Relaxed structures: YRh2Ge2

The amount of Si in YRh2Ge2 was varied, by putting it in place of one Ge atom in cells of 25 and 10 atoms. In each cell the atoms and the lattice relaxed.

Si substituting for Ge in YRh2Ge2 (I4/mmm), 10% Si, relaxed in r2SCAN:
{"group": "I4", "cell": {"a": 9.173, "c": 10.267}, "sites": [["Ge", "2a", 0, 0, 0.8146], ["Ge", "8c", 0.0991, 0.7012, 0.0784], ["Ge", "8c", 0.0995, 0.701, 0.3228], ["Rh", "4b", 0, 0.5, 0.4504], ["Rh", "8c", 0.099, 0.1981, 0.4544], ["Rh", "8c", 0.0998, 0.199, 0.9482], ["Si", "2a", 0, 0, 0.5714], ["Y", "2a", 0, 0, 0.2012], ["Y", "8c", 0.0994, 0.7012, 0.6992]]}

Si substituting for Ge in YRh2Ge2 (I4/mmm), 10% Si, relaxed in PBEsol:
{"group": "I4", "cell": {"a": 9.107, "c": 10.226}, "sites": [["Ge", "2a", 0, 0, 0.8139], ["Ge", "8c", 0.099, 0.7013, 0.0792], ["Ge", "8c", 0.0995, 0.701, 0.3221], ["Rh", "4b", 0, 0.5, 0.4505], ["Rh", "8c", 0.0991, 0.1983, 0.4542], ["Rh", "8c", 0.0998, 0.1989, 0.9482], ["Si", "2a", 0, 0, 0.5722], ["Y", "2a", 0, 0, 0.2012], ["Y", "8c", 0.0995, 0.7012, 0.6993]]}

Si substituting for Ge in YRh2Ge2 (I4/mmm), 25% Si, relaxed in r2SCAN:
10
Lattice="-4.0942 4.0942 0 -4.0907 -4.0907 0 2.0453 2.0453 5.1042" pbc="T T T"
Y 0 0 0.029
Ge -2.045 -2.045 1.222
Si -2.047 2.047 1.32
Rh -4.108 -2.029 2.524
Rh -6.123 -0.013 2.524
Rh -2.062 0.017 2.524
Rh -4.077 2.032 2.524
Ge 0 0 3.826
Ge -4.092 0.002 3.934
Y -2.047 2.047 5.095

Si substituting for Ge in YRh2Ge2 (I4/mmm), 25% Si, relaxed in PBEsol:
10
Lattice="-4.0637 4.0637 0 -4.0609 -4.0609 0 2.0304 2.0304 5.0868" pbc="T T T"
Y 0 0 0.027
Ge -2.03 -2.03 1.21
Si -2.032 2.032 1.306
Rh -4.076 -2.014 2.517
Rh -6.077 -0.012 2.517
Rh -2.047 0.015 2.517
Rh -4.049 2.016 2.517
Ge 0 0 3.82
Ge -4.062 0.001 3.927
Y -2.032 2.032 5.077
